Crystal record: TiAuGa (F-43m)

TiAuGa was derived from HfAuGa (F-43m) by replacing Hf by Ti.

r2SCAN: meta-GGA DFT (VASP), gave the structure
HSE06: hybrid DFT (VASP), at the r2SCAN geometry
PBEsol: plane-wave DFT (Quantum ESPRESSO), relaxed for itself

Computing times, on virtual CPUs of a shared Intel Xeon server
Method | k-points | One run
r2SCAN (VASP) | 8×8×8 | not given
PBEsol (Quantum ESPRESSO) | 8×8×8 | 65 s on 1 CPU
r2SCAN-L (VASP) | 8×8×8 | not given
MS2 (GPAW) | 8×8×8 | not given
HSE06 (VASP) | 5×5×5 | not given
HSEsol (VASP) | 5×5×5 | not given
RPA@r2SCAN (VASP) | n/a | not given
PBEsol+DMFT (w2dynamics) | 18×18×18 | not given
One run is the wall time to compute the 3-atom cell from scratch, at fixed geometry with those k-points, plus any analysis of its bands, orbitals and charges, which differs between methods. The RPA's time for a cell covers about twenty starts of its program, on the primitive cell and several k-meshes, which count as one run. DMFT's k-points and times are for primitive cells, which can have fewer atoms, and one run covers its bands and all the iterations of its loop.

A mobility here is the drift mobility that phonons alone allow, with no impurities, defects or alloy disorder; a Hall mobility can be 0.6 to 2 times that. It is from the Boltzmann equation at the r2SCAN geometry, with bands fitted to a separate HSE06 run and spin–orbit coupling added. The phonons and couplings are PBEsol's, as the program for them takes no meta-GGA. The phonons are adjusted to match the speeds of sound and zone-centre vibrations of r2SCAN (VASP), and PBEsol's permittivity is lowered by a rule tuned to measured ones. In tests with r2SCAN the mobility was 0.7 to 1.2 times the highest measured one for the purest crystals (Si, Ge, GaAs and InP). Across 33 crystals this ratio was typically 1.3, as it was with PBEsol, and between 0.8 and 5 in four cases out of five. A change of under about 10% can be numerical.

The crystal is cubic (F-43m). Its primitive cell in extended XYZ format, in Å:
3
Lattice="0 3.0253 3.0253 3.0253 0 3.0253 3.0253 3.0253 0" pbc="T T T"
Ga 3.025 3.025 3.025
Ti 0 0 0
Au 4.538 4.538 4.538

Property | Method and value
Band gap (eV) | r2SCAN gives 0.75, HSE06 gives 0.97, PBEsol gives 0.65
Formation energy (eV/atom) | r2SCAN gives −0.482, PBEsol gives −0.432
Volume per atom (Å³) | r2SCAN gives 18.46, PBEsol gives 18.16
Electron mobility at 300 K (mean over directions), in cm²/(V s) | r2SCAN gives 213

In r2SCAN the gap is indirect; the valence edge is mainly Ti d; the conduction edge is mainly Ti d and Au d. Dynamical mean-field theory (PBEsol+DMFT in w2dynamics; U = 3.7 eV and J = 0.57 eV on Ti d) describes the paramagnet at 600 K. Such results depend on U and J, and a gap is typically 0.6 eV off. The paramagnet is an insulator, whose states are 58% Ti d just below the gap and 86% just above. It has a gap of about 0.6 eV and no large unscreened d moment.

At 0 K, r2SCAN finds no imaginary vibration at the zone centre. The RPA's numerical error is about 5 meV per atom in a crystal with a clear gap and 15 in one without, or at times three times that, so it doesn't resolve smaller differences. In RPA@r2SCAN (VASP), at the r2SCAN geometry, this crystal's formation energy from the elements is −0.381 eV/atom.